Crystal record: MnCo4Tl2In (Pmmm)

This crystal was built from MnCo4Al3 (Pmmm) by replacing 33.3% of the Al by In in an ordered pattern, then replacing Al by Tl.

Method
We optimised the atoms and lattice with plane-wave PBEsol in our DFT code, keeping the symmetry. We then ran LDA+SOC (VASP) on the result. For comparison we relaxed it with the machine-learned potential SevenNet-l3i5.

Computing times, on virtual CPUs of a shared AMD EPYC server
Method | k-points | One run
PBEsol (our DFT code) | 13×9×5 | 1.8 min on 1 CPU
LDA+SOC (VASP) | 13×9×5 | not given
HLE17 (VASP) | 13×9×5 | not given
r2SCAN (our DFT code) | 13×9×5 | 63 s on 2 CPUs
HSE06 (our DFT code) | 11×7×4 | 61 s on 16 CPUs
SevenNet-l3i5 | n/a | under 1 s on 1 CPU
PBEsol+DMFT (w2dynamics) | 12×8×4 | not given
One run is the wall time to compute the 8-atom cell from scratch, at fixed geometry with those k-points, plus any analysis of its bands, orbitals and charges, which differs between methods. DMFT's k-points and times are for primitive cells, which can have fewer atoms, and one run covers its bands and all the iterations of its loop.

The formation energy's elemental references include antiferromagnetic fcc Mn. Bulk MnCo4Tl2In was computed with parallel spins. At its relaxed geometry under PBEsol, one antiparallel start ends within 15 meV per magnetic atom, so the true order is left open.

Properties
Property | PBEsol | LDA+SOC | SevenNet-l3i5
Formation energy (eV/atom) | 0.368 | n/a | 0.365
Spin moment per atom (μB) | 0.74 | 0.66 | n/a
Volume per atom (Å³) | 14.27 | n/a | 15.74
Bulk modulus (GPa) | 149 | n/a | 97

It has no band gap in PBEsol, and the states at the Fermi level are mainly Co d. r2SCAN in our DFT code disagrees on the spin moment per atom, giving 1.21 μB. HLE17 in the program VASP disagrees on the spin moment per atom, giving 1.08 μB. Local-orbital LDA in the program CP2K has no result, as it didn't converge within the allowed steps. Dynamical mean-field theory (PBEsol+DMFT in w2dynamics; U = 7.3 eV and J = 0.88 eV on Co d; U = 6 eV and J = 0.76 eV on Mn d) describes the paramagnet at 600 K. Such results depend on U and J. The paramagnet is a metal whose carriers scatter off the localised d electrons of Mn, so no mass enhancement is given. It has unscreened d moments of up to 3.6 μB.

Stability
At 0 K, PBEsol finds no imaginary vibration at the zone centre, though the hybrid HSE06 in our DFT code finds it unstable, with imaginary vibration at the zone centre (down to 267i cm⁻¹). In PBEsol it is unstable against its elements.

Structure
The crystal is orthorhombic, Pmmm (No. 47), with a = 3.134 Å, b = 4.257 Å, c = 8.554 Å. Its sites are In 1c (0, 0, 1/2); Tl 2r (0, 1/2, 0.241); Mn 1a (0, 0, 0); Co 1f (1/2, 1/2, 0), 1h (1/2, 1/2, 1/2), 2s (1/2, 0, 0.229).